Relaxed structures: Cd3SSeTe

Films of Cd3SSeTe with (11-20) faces were cut to different thicknesses. Each has the bulk's composition, and bare surfaces. Indices refer to the conventional cell of the ordered crystal (P3m1). The in-plane lattice was held at the bulk's, and all atoms relaxed.

Cd3SSeTe (P3m1), relaxed in PBEsol (GPAW):
{"group": "P3m1", "cell": {"a": 4.324, "c": 10.629}, "sites": [["Cd", "1a", 0, 0, 0.9917], ["Cd", "1b", "1/3", "2/3", 0.6885], ["Cd", "1c", "2/3", "1/3", 0.3182], ["S", "1a", 0, 0, 0.7542], ["Se", "1c", "2/3", "1/3", 0.0724], ["Te", "1b", "1/3", "2/3", 0.425]]}

The (11-20) surface of Cd3SSeTe (P3m1), 4.3 Å film, relaxed in PBEsol (GPAW):
12
Lattice="10.6336 0 0 0 7.4872 0 0 0 15.1677" pbc="T T F"
Te 6.071 1.105 6.049
Se 9.647 5.976 6.295
S 2.486 3.589 6.536
Cd 3.604 1.488 7.206
Cd 7.273 6.41 7.233
Cd 0.161 3.894 7.306
Cd 0.161 0.15 7.862
Cd 7.273 2.667 7.934
Cd 3.604 5.231 7.961
S 2.486 7.332 8.632
Se 9.647 2.232 8.873
Te 6.071 4.849 9.119

The (11-20) surface of Cd3SSeTe (P3m1), 6.5 Å film, relaxed in PBEsol (GPAW):
18
Lattice="10.6336 0 0 0 7.4872 0 0 0 17.3354" pbc="T T F"
Te 6.144 1.316 6.132
Se 9.877 6.228 6.351
S 2.553 3.651 6.549
Cd 7.37 6.469 6.846
Cd 3.549 1.441 7.014
Cd 0.155 3.92 6.997
Cd 6.959 2.21 8.668
Se 9.635 2.283 8.668
Cd 3.263 4.851 8.668
Te 6.077 4.868 8.668
S 2.533 7.332 8.668
Cd 10.601 7.277 8.668
Cd 3.549 1.441 10.321
Cd 0.155 3.92 10.338
Cd 7.37 6.469 10.49
S 2.553 3.651 10.787
Se 9.877 6.228 10.985
Te 6.144 1.316 11.203

The (11-20) surface of Cd3SSeTe (P3m1), 8.7 Å film, relaxed in PBEsol (GPAW):
24
Lattice="10.6336 0 0 0 7.4872 0 0 0 19.5031" pbc="T T F"
Te 6.094 1.27 6.004
Se 9.85 6.204 6.308
S 2.574 3.656 6.596
Cd 7.372 6.525 6.941
Cd 0.202 3.983 7.148
Cd 3.608 1.481 7.179
Cd 7.096 2.334 8.357
Cd 0.005 7.369 8.502
Cd 3.318 4.944 8.594
Se 9.711 2.347 8.792
Te 6.116 4.912 8.762
S 2.539 7.385 8.779
Te 6.116 1.169 10.741
S 2.539 3.642 10.724
Se 9.711 6.091 10.711
Cd 3.318 1.2 10.91
Cd 0.005 3.626 11.001
Cd 7.096 6.078 11.146
Cd 3.608 5.224 12.324
Cd 0.202 0.239 12.355
Cd 7.372 2.781 12.562
S 2.574 7.4 12.908
Se 9.85 2.46 13.195
Te 6.094 5.013 13.499
